Relaxed structures: LaFeF6

Films of LaFeF6 with (001) faces were cut to different thicknesses. Each has the bulk's composition, and bare surfaces. The in-plane lattice was held at the bulk's, and all atoms relaxed.

LaFeF6 (Fm-3m), spin-polarized, relaxed in HSE06:
{"group": "Fm-3m", "cell": {"a": 8.533}, "sites": [["F", "24e", 0, 0, 0.2731], ["Fe", "4b", 0, 0, 0.5], ["La", "4a", 0, 0, 0]]}

LaFeF6 (Fm-3m), spin-polarized, relaxed in PBEsol:
{"group": "Fm-3m", "cell": {"a": 8.502}, "sites": [["F", "24e", 0, 0, 0.2722], ["Fe", "4b", 0, 0, 0.5], ["La", "4a", 0, 0, 0]]}

LaFeF6 (Fm-3m), spin-polarized, relaxed in r2SCAN:
{"group": "Fm-3m", "cell": {"a": 8.534}, "sites": [["F", "24e", 0, 0, 0.2733], ["Fe", "4b", 0, 0, 0.5], ["La", "4a", 0, 0, 0]]}

The (001) surface of LaFeF6 (Fm-3m), 4.3 Å film, spin-polarized, relaxed in HSE06:
8
Lattice="6.0335 0 0 0 6.0335 0 0 0 16.893" pbc="T T F"
F 0 0 6.636
Fe 0 0 8.446
F 1.443 1.443 8.446
F 4.59 1.443 8.446
La 3.017 3.017 8.446
F 1.443 4.59 8.446
F 4.59 4.59 8.446
F 0 0 10.257

The (001) surface of LaFeF6 (Fm-3m), 4.3 Å film, spin-polarized, relaxed in PBEsol:
8
Lattice="6.0119 0 0 0 6.0119 0 0 0 16.893" pbc="T T F"
F 0 0 6.637
Fe 0 0 8.446
F 1.444 1.444 8.446
F 4.568 1.444 8.446
La 3.006 3.006 8.446
F 1.444 4.568 8.446
F 4.568 4.568 8.446
F 0 0 10.255

The (001) surface of LaFeF6 (Fm-3m), 4.3 Å film, spin-polarized, relaxed in r2SCAN:
8
Lattice="6.0348 0 0 0 6.0348 0 0 0 16.893" pbc="T T F"
F 0 0 6.633
Fe 0 0 8.446
F 1.44 1.44 8.446
F 4.595 1.44 8.446
La 3.017 3.017 8.446
F 1.44 4.595 8.446
F 4.595 4.595 8.446
F 0 0 10.26

The (001) surface of LaFeF6 (Fm-3m), 8.5 Å film, spin-polarized, relaxed in HSE06:
16
Lattice="6.0335 0 0 0 6.0335 0 0 0 21.1549" pbc="T T F"
F 0 0 6.438
Fe 0 0 8.214
F 1.397 1.397 8.398
F 4.636 1.397 8.398
F 1.397 4.636 8.398
F 4.636 4.636 8.398
La 3.017 3.017 8.667
F 0 0 10.269
F 3.017 3.017 10.886
La 0 0 12.487
F 1.619 1.619 12.757
F 4.414 1.619 12.757
F 1.619 4.414 12.757
F 4.414 4.414 12.757
Fe 3.017 3.017 12.941
F 3.017 3.017 14.717

The (001) surface of LaFeF6 (Fm-3m), 8.5 Å film, spin-polarized, relaxed in PBEsol:
16
Lattice="6.0119 0 0 0 6.0119 0 0 0 21.1549" pbc="T T F"
F 0 0 6.427
Fe 0 0 8.205
F 1.399 1.399 8.39
F 4.613 1.399 8.39
F 1.399 4.613 8.39
F 4.613 4.613 8.39
La 3.006 3.006 8.688
F 0 0 10.263
F 3.006 3.006 10.892
La 0 0 12.467
F 1.607 1.607 12.765
F 4.405 1.607 12.765
F 1.607 4.405 12.765
F 4.405 4.405 12.765
Fe 3.006 3.006 12.949
F 3.006 3.006 14.728

The (001) surface of LaFeF6 (Fm-3m), 8.5 Å film, spin-polarized, relaxed in r2SCAN:
16
Lattice="6.0348 0 0 0 6.0348 0 0 0 21.1549" pbc="T T F"
F 0 0 6.438
Fe 0 0 8.22
F 1.395 1.395 8.401
F 4.64 1.395 8.401
F 1.395 4.64 8.401
F 4.64 4.64 8.401
La 3.017 3.017 8.665
F 0 0 10.268
F 3.017 3.017 10.887
La 0 0 12.49
F 1.623 1.623 12.754
F 4.412 1.623 12.754
F 1.623 4.412 12.754
F 4.412 4.412 12.754
Fe 3.017 3.017 12.935
F 3.017 3.017 14.717

The (001) surface of LaFeF6 (Fm-3m), 12.8 Å film, spin-polarized, relaxed in HSE06:
24
Lattice="6.0335 0 0 0 6.0335 0 0 0 25.4169" pbc="T T F"
F 0 0 6.573
Fe 0 0 8.366
F 1.4 1.4 8.46
F 4.633 1.4 8.46
La 3.017 3.017 8.535
F 1.4 4.633 8.46
F 4.633 4.633 8.46
F 0 0 10.376
F 3.017 3.017 10.774
La 0 0 12.708
F 1.655 1.655 12.708
F 4.379 1.655 12.708
Fe 3.017 3.017 12.708
F 1.655 4.379 12.708
F 4.379 4.379 12.708
F 3.017 3.017 14.643
F 0 0 15.041
La 3.017 3.017 16.882
F 1.4 1.4 16.957
F 4.633 1.4 16.957
F 1.4 4.633 16.957
F 4.633 4.633 16.957
Fe 0 0 17.051
F 0 0 18.844

The (001) surface of LaFeF6 (Fm-3m), 12.8 Å film, spin-polarized, relaxed in PBEsol:
24
Lattice="6.0119 0 0 0 6.0119 0 0 0 25.4169" pbc="T T F"
F 0 0 6.587
Fe 0 0 8.381
F 1.401 1.401 8.468
F 4.611 1.401 8.468
La 3.006 3.006 8.549
F 1.401 4.611 8.468
F 4.611 4.611 8.468
F 0 0 10.393
F 3.006 3.006 10.774
La 0 0 12.708
F 1.644 1.644 12.708
F 4.368 1.644 12.708
Fe 3.006 3.006 12.708
F 1.644 4.368 12.708
F 4.368 4.368 12.708
F 3.006 3.006 14.643
F 0 0 15.024
F 1.401 1.401 16.949
F 4.611 1.401 16.949
La 3.006 3.006 16.867
F 1.401 4.611 16.949
F 4.611 4.611 16.949
Fe 0 0 17.036
F 0 0 18.83

The (001) surface of LaFeF6 (Fm-3m), 12.8 Å film, spin-polarized, relaxed in r2SCAN:
24
Lattice="6.0348 0 0 0 6.0348 0 0 0 25.4169" pbc="T T F"
F 0 0 6.578
Fe 0 0 8.375
F 1.398 1.398 8.469
F 4.637 1.398 8.469
La 3.017 3.017 8.529
F 1.398 4.637 8.469
F 4.637 4.637 8.469
F 0 0 10.377
F 3.017 3.017 10.773
La 0 0 12.708
F 1.657 1.657 12.708
F 4.378 1.657 12.708
Fe 3.017 3.017 12.708
F 1.657 4.378 12.708
F 4.378 4.378 12.708
F 3.017 3.017 14.644
F 0 0 15.04
F 1.398 1.398 16.948
F 4.637 1.398 16.948
La 3.017 3.017 16.888
F 1.398 4.637 16.948
F 4.637 4.637 16.948
Fe 0 0 17.041
F 0 0 18.839
